Relaxed structures: Zr5Sb3

One point defect at a time was put into Zr5Sb3: Sb-on-Zr antisite (8-fold site); Sb-on-Zr antisite (5-fold site); Sb interstitial. The perfect cell has 48 atoms. Its lattice was held, and the atoms relaxed.

A neutral Sb-on-Zr antisite (8-fold site) in Zr5Sb3 (P63/mcm), 48-atom cell, relaxed in r2SCAN:
{"group": "R32", "cell": {"a": 14.699, "c": 17.359}, "sites": [["Sb", "3b", 0, 0, 0.5], ["Sb", "18f", 0.0729, 0.2033, 0.916], ["Sb", "18f", 0.0765, 0.2046, 0.2512], ["Sb", "18f", 0.0812, 0.2129, 0.5874], ["Zr", "3a", 0, 0, 0], ["Zr", "6c", 0, 0, 0.169], ["Zr", "6c", 0, 0, 0.3416], ["Zr", "9d", 0, 0.3314, 0], ["Zr", "9e", 0, 0.3311, 0.5], ["Zr", "18f", 0.0807, 0.8364, 0.082], ["Zr", "18f", 0.0832, 0.5805, 0.4185], ["Zr", "18f", 0.0862, 0.5805, 0.0852]]}

A neutral Sb-on-Zr antisite (8-fold site) in Zr5Sb3 (P63/mcm), 48-atom cell, relaxed in PBEsol:
{"group": "R32", "cell": {"a": 14.542, "c": 17.182}, "sites": [["Sb", "3a", 0, 0, 0], ["Sb", "18f", 0.0729, 0.203, 0.4161], ["Sb", "18f", 0.0745, 0.2037, 0.7512], ["Sb", "18f", 0.08, 0.2118, 0.0871], ["Zr", "3b", 0, 0, 0.5], ["Zr", "6c", 0, 0, 0.1593], ["Zr", "6c", 0, 0, 0.3312], ["Zr", "9d", 0, 0.3316, 0], ["Zr", "9e", 0, 0.3311, 0.5], ["Zr", "18f", 0.0813, 0.8363, 0.5828], ["Zr", "18f", 0.0827, 0.5821, 0.9182], ["Zr", "18f", 0.0845, 0.5807, 0.5846]]}

A neutral Sb-on-Zr antisite (5-fold site) in Zr5Sb3 (P63/mcm), 48-atom cell, relaxed in r2SCAN:
48
Lattice="4.2432 -7.3494 -5.7864 -8.4863 0 -5.7864 4.2432 7.3494 -5.7864" pbc="T T T"
Sb 0.267 0 -14.706
Sb -1.604 -2.888 -13.046
Zr -2.05 0 -12.964
Sb 3.36 0 -12.95
Sb -1.604 2.888 -13.046
Zr 1.186 -1.968 -12.94
Zr 1.186 1.968 -12.94
Zr -4.189 -2.435 -11.588
Zr -4.189 2.435 -11.588
Sb -2.53 -4.58 -10.175
Zr -1.02 -1.896 -10.199
Sb 5.24 0 -10.156
Zr -1.02 1.896 -10.199
Sb -2.53 4.58 -10.175
Sb 1.693 -2.861 -10.123
Sb -3.179 0 -10.109
Zr 2.209 0 -10.081
Sb 1.693 2.861 -10.123
Zr 0.009 -4.884 -8.688
Zr -4.183 -2.467 -8.718
Zr 4.323 -2.447 -8.71
Zr 4.323 2.447 -8.71
Zr -4.183 2.467 -8.718
Zr 0.009 4.884 -8.688
Sb 2.595 -4.445 -7.293
Sb -1.57 -2.774 -7.252
Zr 1.135 -1.751 -7.279
Sb -5.259 0 -7.322
Sb 3.422 0 -7.266
Zr 1.135 1.751 -7.279
Sb -1.57 2.774 -7.252
Sb 2.595 4.445 -7.293
Zr -2.234 0 -7.164
Zr 0.036 -4.86 -5.794
Zr -4.197 -2.425 -5.829
Zr -4.197 2.425 -5.829
Zr 0.036 4.86 -5.794
Zr 3.121 -5.357 -4.511
Zr 2.303 0 -4.491
Zr 3.121 5.357 -4.511
Sb 1.647 -2.77 -4.376
Sb 1.647 2.77 -4.376
Zr -1.081 -1.827 -4.304
Sb -3.348 0 -4.329
Zr -1.081 1.827 -4.304
Zr 1.041 -1.852 -1.504
Zr -2.043 0 -1.49
Zr 1.041 1.852 -1.504

A neutral Sb-on-Zr antisite (5-fold site) in Zr5Sb3 (P63/mcm), 48-atom cell, relaxed in PBEsol:
48
Lattice="4.1978 -7.2708 -5.7273 -8.3956 0 -5.7273 4.1978 7.2708 -5.7273" pbc="T T T"
Sb 0.3 0 -14.576
Sb -1.587 -2.858 -12.908
Sb -1.587 2.858 -12.908
Zr 1.167 -1.947 -12.794
Zr -2.029 0 -12.841
Sb 3.317 0 -12.832
Zr 1.167 1.947 -12.794
Zr -4.145 -2.415 -11.472
Zr -4.145 2.415 -11.472
Sb -2.503 -4.528 -10.074
Zr -0.995 -1.857 -10.078
Zr -0.995 1.857 -10.078
Sb -2.503 4.528 -10.074
Sb 1.687 -2.851 -10.014
Sb -3.161 0 -10.012
Zr 2.149 0 -9.998
Sb 5.165 0 -10.048
Sb 1.687 2.851 -10.014
Zr 0.007 -4.831 -8.597
Zr -4.14 -2.442 -8.63
Zr 4.279 -2.427 -8.619
Zr -4.14 2.442 -8.63
Zr 4.279 2.427 -8.619
Zr 0.007 4.831 -8.597
Sb 2.572 -4.408 -7.22
Sb -1.559 -2.756 -7.18
Zr 1.121 -1.755 -7.209
Sb -5.174 0 -7.23
Sb 3.375 0 -7.193
Zr 1.121 1.755 -7.209
Sb -1.559 2.756 -7.18
Sb 2.572 4.408 -7.22
Zr -2.191 0 -7.083
Zr -4.15 -2.406 -5.767
Zr -4.15 2.406 -5.767
Zr 0.037 -4.812 -5.739
Zr 0.037 4.812 -5.739
Zr 3.083 -5.308 -4.456
Zr 3.083 5.308 -4.456
Zr 2.263 0 -4.425
Sb 1.635 -2.752 -4.338
Zr -1.056 -1.768 -4.272
Sb -3.341 0 -4.281
Zr -1.056 1.768 -4.272
Sb 1.635 2.752 -4.338
Zr 1.037 -1.819 -1.506
Zr -2.05 0 -1.464
Zr 1.037 1.819 -1.506

A neutral Sb interstitial in Zr5Sb3 (P63/mcm), 48-atom cell, relaxed in r2SCAN:
{"group": "R-3m", "cell": {"a": 14.699, "c": 17.359}, "sites": [["Sb", "3b", 0, 0, 0.5], ["Sb", "18h", 0.0719, 0.536, 0.0822], ["Sb", "18h", 0.074, 0.537, 0.4195], ["Sb", "18h", 0.0792, 0.5396, 0.7499], ["Zr", "18f", 0, 0.3312, 0], ["Zr", "18g", 0, 0.331, 0.5], ["Zr", "18h", 0.0831, 0.1662, 0.2509], ["Zr", "18h", 0.0852, 0.1703, 0.9167], ["Zr", "18h", 0.0895, 0.179, 0.592]]}

A neutral Sb interstitial in Zr5Sb3 (P63/mcm), 48-atom cell, relaxed in PBEsol:
{"group": "R-3m", "cell": {"a": 14.542, "c": 17.182}, "sites": [["Sb", "3b", 0, 0, 0.5], ["Sb", "18h", 0.0718, 0.5359, 0.0822], ["Sb", "18h", 0.0733, 0.5366, 0.4198], ["Sb", "18h", 0.0784, 0.5392, 0.7501], ["Zr", "18f", 0, 0.3313, 0], ["Zr", "18g", 0, 0.3309, 0.5], ["Zr", "18h", 0.0828, 0.1656, 0.2509], ["Zr", "18h", 0.0846, 0.1693, 0.9172], ["Zr", "18h", 0.0894, 0.1789, 0.5922]]}
